Relaxed structures: Sn4GeTe5

In Sn4GeTe5, every Te atom was replaced by S or Se. Each began in the structure of Sn4GeTe5, and the atoms and the lattice relaxed within its symmetry.

Sn4GeS5 (I4), unstable to distortion according to a learned potential, relaxed in PBEsol:
{"group": "I4", "cell": {"a": 8.98, "c": 5.706}, "sites": [["Ge", "2a", 0, 0, 0.4817], ["S", "2a", 0, 0, 0.0467], ["S", "8c", 0.0992, 0.2882, 0.5153], ["Sn", "8c", 0.1017, 0.2999, 0.0024]]}

Sn4GeS5 (I4), unstable to distortion according to a learned potential, relaxed in r2SCAN:
{"group": "I4", "cell": {"a": 9.118, "c": 5.811}, "sites": [["Ge", "2a", 0, 0, 0.4769], ["S", "2a", 0, 0, 0.0552], ["S", "8c", 0.1031, 0.2849, 0.5258], ["Sn", "8c", 0.1064, 0.2989, 0.991]]}
